Relaxed structures: In7P5As2

One point defect at a time was put into In7P5As2: P vacancy (site 1 of 5); In vacancy (site 5 of 7). The perfect cell has 28 atoms. Its lattice was held, and the atoms relaxed.

In7P5As2 (P1), relaxed in r2SCAN:
28
Lattice="0 -8.4382 0 9.1852 2.1096 0.0003 -3.8672 -4.2191 9.5748" pbc="T T T"
As 4.823 -4.219 1.019
As 4.823 0 1.019
In 3.313 -6.329 1.408
In 3.313 -2.11 1.408
P -0.932 -8.438 2.363
P -0.932 -4.219 2.363
In 6.835 -4.219 2.71
In 6.835 0 2.71
P 2.373 -6.329 3.789
P 2.373 -2.11 3.789
In 0.946 -8.438 4.106
In 0.946 -4.219 4.106
As 5.826 -8.438 5.137
As 5.826 -4.219 5.137
In 4.306 -6.328 5.473
In 4.306 -2.109 5.473
P 0.01 -8.439 6.497
P 0.01 -4.22 6.497
In -1.399 -10.548 6.897
In -1.399 -6.329 6.897
P 3.384 -6.329 7.86
P 3.384 -2.11 7.86
In 1.953 -8.438 8.159
In 1.953 -4.219 8.159
P -2.433 -10.547 9.24
P -2.433 -6.328 9.24
In 5.32 -6.328 9.547
In 5.32 -2.109 9.547

In7P5As2 (P1), relaxed in PBEsol:
28
Lattice="0 -8.4018 0 9.1415 2.1005 0.0011 -3.8479 -4.2009 9.5324" pbc="T T T"
As 4.799 -4.201 1.014
As 4.799 0 1.014
In 3.294 -6.302 1.405
In 3.294 -2.101 1.405
P -0.926 -8.401 2.35
P -0.926 -4.201 2.35
In 6.805 -4.201 2.697
In 6.805 0 2.697
P 2.36 -6.302 3.775
P 2.36 -2.101 3.775
In 0.94 -8.402 4.088
In 0.94 -4.201 4.088
As 5.801 -8.401 5.115
As 5.801 -4.2 5.115
In 4.284 -6.301 5.45
In 4.284 -2.1 5.45
P 0.01 -8.403 6.467
P 0.01 -4.202 6.467
In -1.389 -10.503 6.87
In -1.389 -6.302 6.87
P 3.369 -6.301 7.826
P 3.369 -2.101 7.826
In 1.945 -8.402 8.12
In 1.945 -4.201 8.12
P -2.421 -10.501 9.201
P -2.421 -6.301 9.201
In 5.296 -6.301 9.504
In 5.296 -2.1 9.504

A neutral P vacancy (site 1 of 5) in In7P5As2 (P1), 28-atom cell, relaxed in r2SCAN:
27
Lattice="0 -8.4382 0 9.1852 2.1096 0.0003 -3.8672 -4.2191 9.5748" pbc="T T T"
As 4.788 -4.239 1.079
As 4.76 0.183 1.095
In 3.389 -2.04 1.394
In 3.079 -6.195 1.75
P -0.93 -4.222 2.316
P -0.815 -8.395 2.42
In 6.842 -4.227 2.723
In 6.877 0.041 2.722
P 2.435 -2.112 3.769
In 1.101 -4.304 3.924
In 1.178 -8.339 4.121
As 5.806 -8.457 5.144
As 5.741 -4.357 5.124
In 4.078 -6.458 5.382
In 4.336 -2.174 5.476
P 0.038 -4.279 6.356
P 0.05 -8.434 6.459
In -1.346 -10.568 6.865
In -1.423 -6.363 6.867
P 3.289 -6.326 7.855
P 3.381 -2.124 7.868
In 1.918 -8.478 8.204
In 1.866 -4.183 8.182
P -2.406 -6.321 9.235
P -2.398 -10.541 9.259
In 5.315 -6.329 9.476
In -3.854 -4.21 9.554

A neutral P vacancy (site 1 of 5) in In7P5As2 (P1), 28-atom cell, relaxed in PBEsol:
27
Lattice="0 -8.4018 0 9.1415 2.1005 0.0011 -3.8479 -4.2009 9.5324" pbc="T T T"
As 4.769 -4.24 1.07
As 4.775 0.143 1.099
In 3.374 -2.052 1.381
In 3.118 -6.227 1.785
P -0.88 -4.222 2.31
P -0.843 -8.367 2.383
In 6.81 -4.192 2.717
In 6.864 0.003 2.747
P 2.438 -2.113 3.755
In 1.104 -4.299 3.975
In 1.086 -8.381 4.086
As 5.749 -8.339 5.135
As 5.713 -4.316 5.102
In 3.949 -6.354 5.227
In 4.343 -2.121 5.453
P 0.052 -8.387 6.438
P 0.02 -4.24 6.357
In -1.422 -6.325 6.837
In -1.36 -10.501 6.859
P 3.291 -6.293 7.77
P 3.371 -2.112 7.828
In 1.873 -4.174 8.146
In 1.932 -8.429 8.161
P -2.395 -6.298 9.195
P -2.361 -10.496 9.261
In 5.292 -6.308 9.416
In -3.827 -4.189 9.498

A neutral In vacancy (site 5 of 7) in In7P5As2 (P1), 28-atom cell, relaxed in r2SCAN:
27
Lattice="0 -8.4382 0 9.1852 2.1096 0.0003 -3.8672 -4.2191 9.5748" pbc="T T T"
As 4.643 -4.434 1.059
As 4.654 0.205 1.065
In 3.367 -2.112 1.389
P 8.214 -2.112 2.348
P -0.925 -8.426 2.354
In 6.754 -4.236 2.641
In 6.785 0.028 2.648
P 2.451 -6.304 3.638
P 2.366 -2.106 3.769
In 1.001 -8.374 4.061
In 0.967 -4.259 4.067
As 5.822 -8.425 5.131
As 5.828 -4.232 5.135
In 4.231 -6.326 5.457
In 4.288 -2.114 5.473
P 0.048 -8.433 6.481
P 0.049 -4.218 6.494
In -1.393 -10.546 6.93
In -1.381 -6.327 6.898
P 3.375 -6.352 7.908
P 3.405 -2.114 7.882
In 1.923 -8.47 8.238
In 1.938 -4.216 8.262
P -2.423 -6.333 9.243
P -2.253 -10.549 9.332
In -3.787 -12.597 9.546
In -3.79 -8.504 9.553

A neutral In vacancy (site 5 of 7) in In7P5As2 (P1), 28-atom cell, relaxed in PBEsol:
27
Lattice="0 -8.4018 0 9.1415 2.1005 0.0011 -3.8479 -4.2009 9.5324" pbc="T T T"
As 4.548 -4.524 1.068
As 4.579 0.289 1.072
In 3.387 -2.108 1.375
P -0.92 -8.386 2.34
P 8.156 -2.106 2.328
In 6.693 -4.226 2.607
In 6.738 0.035 2.627
P 2.466 -6.269 3.545
P 2.354 -2.097 3.741
In 1.009 -8.323 4.034
In 0.96 -4.251 4.038
As 5.793 -8.379 5.116
As 5.797 -4.218 5.111
In 4.179 -6.295 5.431
In 4.259 -2.103 5.45
P 0.063 -8.394 6.45
P 0.062 -4.198 6.461
In -1.376 -10.498 6.911
In -1.366 -6.298 6.866
P 3.355 -6.328 7.889
P 3.4 -2.103 7.86
In 1.908 -8.44 8.23
In 1.929 -4.193 8.25
P -2.397 -6.308 9.207
P -2.172 -10.502 9.338
In -3.746 -12.53 9.506
In -3.756 -8.478 9.511
